Computed properties of GaAlGeO5 (Pc)

The starting structure is that of Al2SiO5 (Pnnm), with half of the Al replaced by Ga and Si replaced by Ge in one ordered arrangement.

How was it computed?
PBE: plane-wave DFT (our DFT code), gave the structure
MACE-MPA-0: machine-learned potential, relaxed for itself

Computing times, on virtual CPUs of a shared Intel Xeon (Granite Rapids) server
Method | k-points | One run
PBE (our DFT code) | 4×3×3 | 3.2 min on 2 CPUs
r2SCAN (VASP) | 4×3×3 | not given
HSEsol (our DFT code) | 2×2×2 | 6.6 min on 4 CPUs
MACE-MPA-0 | n/a | 1 s on 1 CPU
One run is the wall time to compute the 32-atom cell from scratch, at fixed geometry with those k-points, plus any analysis of its bands, orbitals and charges, which differs between methods.

Where are the atoms?
The crystal is monoclinic, Pc (No. 7), with a = 5.825 Å, b = 8.140 Å, c = 10.115 Å, β = 125.2°. Its sites are O 2a (0.127, 0.019, 0.8740), 2a (0.374, 0.472, 0.1289), 2a (0.876, 0.482, 0.1190), 2a (0.623, 0.016, 0.8720), 2a (0.380, 0.343, 0.3989), 2a (0.599, 0.147, 0.5927), 2a (0.875, 0.686, 0.3648), 2a (0.151, 0.173, 0.1399), 2a (0.358, 0.680, 0.3662), 2a (0.632, 0.182, 0.1370); Al 2a (0.248, 0.247, 0.0033), 2a (0.360, 0.120, 0.3599); Ga 2a (0.760, 0.246, 0.0018), 2a (0.637, 0.622, 0.1395); Ge 2a (0.246, 0.496, 0.2500), 2a (0.755, 0.005, 0.7522). Ge has 4 O at 1.75 to 1.79 Å.

What does the calculation predict?
Property | PBE | MACE-MPA-0
Formation energy (eV/atom) | −2.110 | −2.309
Bulk modulus (GPa) | 113 | 116
Shear modulus (GPa) | 63 | 64

What is known of its stability?
At 0 K, PBE finds no imaginary vibration at the zone centre.